Relaxed structures: Mn2FePd3Ni6

One point defect at a time was put into Mn2FePd3Ni6: Mn vacancy (next to 7 Ni and 5 Pd); Ni vacancy (next to 2 Fe, 2 Mn, 4 Ni and 4 Pd); Mn-on-Pd antisite (next to 2 Fe, 2 Mn, 6 Ni and 2 Pd). The perfect cell has 24 atoms. Its lattice was held, and the atoms relaxed.

Mn2FePd3Ni6 (Amm2), spin-polarized, relaxed in r2SCAN:
{"group": "Amm2", "cell": {"a": 3.601, "b": 5.241, "c": 15.701}, "sites": [["Fe", "2a", 0, 0, 0.0038], ["Mn", "2a", 0, 0, 0.3296], ["Mn", "2a", 0, 0, 0.6672], ["Ni", "2a", 0, 0, 0.507], ["Ni", "2a", 0, 0, 0.8281], ["Ni", "4e", 0.5, 0.242, 0.749], ["Ni", "4e", 0.5, 0.2455, 0.5827], ["Pd", "2a", 0, 0, 0.1653], ["Pd", "4e", 0.5, 0.2484, 0.9178]]}

Mn2FePd3Ni6 (Amm2), spin-polarized, relaxed in PBEsol:
{"group": "Amm2", "cell": {"a": 3.576, "b": 5.181, "c": 15.516}, "sites": [["Fe", "2a", 0, 0, 0.0036], ["Mn", "2a", 0, 0, 0.3296], ["Mn", "2a", 0, 0, 0.6672], ["Ni", "2a", 0, 0, 0.5066], ["Ni", "2a", 0, 0, 0.8283], ["Ni", "4e", 0.5, 0.2422, 0.749], ["Ni", "4e", 0.5, 0.2455, 0.5829], ["Pd", "2a", 0, 0, 0.1655], ["Pd", "4e", 0.5, 0.2488, 0.9175]]}

A neutral Mn vacancy (next to 7 Ni and 5 Pd) in Mn2FePd3Ni6 (Amm2), 24-atom cell, spin-polarized, relaxed in r2SCAN:
23
Lattice="3.6011 5.241 0 -3.6011 5.241 0 0 -2.6205 7.8503" pbc="T T T"
Fe 0 0.084 0.018
Ni 0 2.615 0.071
Fe 0 5.171 0.075
Ni 0 7.875 0.158
Ni -1.795 3.912 1.297
Ni 1.795 3.912 1.297
Ni -1.787 6.569 1.296
Ni 1.787 6.569 1.296
Pd 0 -0.003 2.6
Mn 0 2.609 2.613
Mn 0 7.868 2.649
Pd 0 5.241 2.678
Ni -1.815 1.344 3.929
Ni 1.815 1.344 3.929
Ni -1.78 3.891 3.927
Ni 1.78 3.891 3.927
Ni 0 2.574 5.127
Ni 0 7.901 5.148
Mn 0 -0.009 5.207
Pd -1.886 1.307 6.524
Pd 1.886 1.307 6.524
Pd -1.691 3.942 6.519
Pd 1.691 3.942 6.519

A neutral Mn vacancy (next to 7 Ni and 5 Pd) in Mn2FePd3Ni6 (Amm2), 24-atom cell, spin-polarized, relaxed in PBEsol:
23
Lattice="3.5764 5.181 0 -3.5764 5.181 0 0 -2.5905 7.7578" pbc="T T T"
Fe 0 0.071 0.01
Ni 0 2.586 0.07
Fe 0 5.123 0.071
Ni 0 7.786 0.153
Ni -1.78 3.863 1.288
Ni 1.78 3.863 1.288
Ni -1.779 6.498 1.286
Ni 1.779 6.498 1.286
Pd 0 -0.004 2.568
Mn 0 2.582 2.594
Pd 0 5.181 2.647
Mn 0 7.776 2.621
Ni -1.796 1.33 3.874
Ni 1.796 1.33 3.874
Ni -1.776 3.845 3.872
Ni 1.776 3.845 3.872
Mn 0 -0.009 5.141
Ni 0 2.543 5.076
Ni 0 7.812 5.095
Pd -1.86 1.29 6.447
Pd 1.86 1.29 6.447
Pd -1.692 3.898 6.442
Pd 1.692 3.898 6.442

A neutral Ni vacancy (next to 2 Fe, 2 Mn, 4 Ni and 4 Pd) in Mn2FePd3Ni6 (Amm2), 24-atom cell, spin-polarized, relaxed in r2SCAN:
23
Lattice="3.6011 5.241 0 -3.6011 5.241 0 0 -2.6205 7.8503" pbc="T T T"
Fe 0 0.038 0.069
Ni 0 2.625 0.106
Fe 0 5.201 0.054
Ni -1.786 3.908 1.297
Ni 1.786 3.908 1.297
Ni -1.824 6.576 1.297
Ni 1.824 6.576 1.297
Pd 0 -0.022 2.603
Mn 0 2.622 2.63
Pd 0 5.264 2.579
Mn 0 7.861 2.562
Ni -1.804 1.356 3.907
Ni 1.804 1.356 3.907
Ni -1.803 3.884 3.907
Ni 1.803 3.884 3.907
Mn 0 5.232 5.147
Ni 0 7.873 5.149
Mn 0 0.006 5.198
Ni 0 2.607 5.167
Pd -1.85 1.311 6.58
Pd 1.85 1.311 6.58
Pd -1.763 3.929 6.58
Pd 1.763 3.929 6.58

A neutral Ni vacancy (next to 2 Fe, 2 Mn, 4 Ni and 4 Pd) in Mn2FePd3Ni6 (Amm2), 24-atom cell, spin-polarized, relaxed in PBEsol:
23
Lattice="3.5764 5.181 0 -3.5764 5.181 0 0 -2.5905 7.7578" pbc="T T T"
Fe 0 0.028 0.062
Ni 0 2.595 0.097
Fe 0 5.153 0.051
Ni -1.784 3.86 1.283
Ni 1.784 3.86 1.283
Ni -1.8 6.501 1.283
Ni 1.8 6.501 1.283
Mn 0 7.771 2.54
Pd 0 -0.016 2.576
Mn 0 2.591 2.596
Pd 0 5.198 2.555
Ni -1.79 1.338 3.863
Ni 1.79 1.338 3.863
Ni -1.788 3.843 3.863
Ni 1.788 3.843 3.863
Mn 0 0.004 5.138
Ni 0 2.582 5.105
Mn 0 5.176 5.093
Ni 0 7.78 5.092
Pd -1.834 1.294 6.497
Pd 1.834 1.294 6.497
Pd -1.751 3.887 6.497
Pd 1.751 3.887 6.497

A neutral Mn-on-Pd antisite (next to 2 Fe, 2 Mn, 6 Ni and 2 Pd) in Mn2FePd3Ni6 (Amm2), 24-atom cell, spin-polarized, relaxed in r2SCAN:
24
Lattice="3.6011 5.241 0 -3.6011 5.241 0 0 -2.6205 7.8503" pbc="T T T"
Ni 0 2.648 0.085
Fe -3.554 5.273 0.075
Fe -0.047 5.273 0.075
Ni 0 7.889 0.085
Ni 1.801 3.955 1.249
Ni -1.801 3.91 1.304
Ni -1.801 6.606 1.275
Ni 1.801 6.572 1.302
Pd -0.001 0.001 2.595
Mn 0.004 2.621 2.627
Pd 0.001 5.242 2.595
Mn -0.004 7.862 2.627
Ni -1.801 1.357 3.906
Ni 1.801 3.846 3.924
Ni -1.801 3.902 3.911
Ni 1.801 1.31 3.959
Mn -0.053 -0.034 5.156
Ni 0.001 2.59 5.181
Mn 0.053 5.207 5.156
Ni -0.001 7.831 5.181
Mn 1.801 1.314 6.549
Pd -1.801 3.972 6.53
Pd -1.801 1.32 6.561
Pd 1.801 3.871 6.595

A neutral Mn-on-Pd antisite (next to 2 Fe, 2 Mn, 6 Ni and 2 Pd) in Mn2FePd3Ni6 (Amm2), 24-atom cell, spin-polarized, relaxed in PBEsol:
24
Lattice="3.5764 5.181 0 -3.5764 5.181 0 0 -2.5905 7.7578" pbc="T T T"
Ni 0.008 2.627 0.068
Fe -3.538 5.208 0.068
Fe -0.038 5.208 0.068
Ni -0.008 7.808 0.068
Ni 1.788 3.915 1.232
Ni -1.788 3.86 1.288
Ni -1.788 6.522 1.259
Ni 1.788 6.507 1.293
Pd 0 0.001 2.569
Mn 0.01 2.591 2.597
Pd 0 5.182 2.569
Mn -0.01 7.772 2.597
Ni -1.788 1.338 3.865
Ni 1.788 1.286 3.921
Ni -1.788 3.845 3.863
Ni 1.788 3.811 3.878
Mn -0.046 -0.032 5.099
Ni 0.009 2.553 5.134
Mn 0.046 5.149 5.099
Ni -0.009 7.734 5.134
Pd -1.788 3.932 6.442
Pd -1.788 1.304 6.478
Mn 1.788 1.302 6.475
Pd 1.788 3.833 6.515
